Relaxed structures: HfZrN2

The amount of Se in HfZrN2 was varied, by putting it in place of one N atom in cells of 36, 16 and 8 atoms. In each cell the atoms and the lattice relaxed.

Se substituting for N in HfZrN2 (P-6m2), 5.56% Se, relaxed in PBEsol (VASP):
{"group": "R3m", "cell": {"a": 9.525, "c": 16.482}, "sites": [["Hf", "9b", 0.2137, 0.4274, 0.0067], ["Hf", "9b", 0.2205, 0.1102, 0.9992], ["Hf", "9b", 0.2218, 0.1109, 0.6672], ["N", "3a", 0, 0, 0.0795], ["N", "3a", 0, 0, 0.4179], ["N", "3a", 0, 0, 0.5855], ["N", "3a", 0, 0, 0.7485], ["N", "3a", 0, 0, 0.9169], ["N", "18c", 0.0002, 0.3354, 0.2515], ["N", "18c", 0.0055, 0.3386, 0.4153], ["Se", "3a", 0, 0, 0.2509], ["Zr", "9b", 0.0955, 0.5478, 0.8268], ["Zr", "9b", 0.1105, 0.2209, 0.5007], ["Zr", "9b", 0.1109, 0.2218, 0.8327]]}

Se substituting for N in HfZrN2 (P-6m2), 12.5% Se, relaxed in PBEsol (VASP):
16
Lattice="-3.2084 0.005 -5.5922 3.2084 0.005 -5.5922 3.2084 -5.5993 0.0049" pbc="T T T"
N 3.208 -5.539 -9.824
N 1.658 -2.791 -9.807
Zr 1.503 -4.612 -8.53
Zr 0 -2.006 -8.447
Se 3.208 -5.587 -6.967
N 1.599 -2.799 -6.961
Hf 0 -3.731 -5.629
Hf 3.208 -3.558 -5.523
Hf -1.716 -0.984 -5.448
Hf 1.716 -0.984 -5.448
N 1.55 -2.796 -4.214
N 0 -0.055 -4.197
Zr 1.706 -4.617 -2.938
Zr 0 -1.861 -2.762
N 3.208 -5.587 -1.368
N 1.609 -2.804 -1.369

Se substituting for N in HfZrN2 (P-6m2), 25% Se, relaxed in PBEsol (VASP):
8
Lattice="3.224 0 0 -1.612 2.7921 0 0 0 11.8716" pbc="T T T"
N 0 0 1.196
Zr 1.612 0.931 2.445
Se 0 0 4.477
Hf 0 1.861 6.466
N 0 0 7.647
Zr 1.612 0.931 9.046
N 0 0 10.408
Hf 0 1.861 11.737
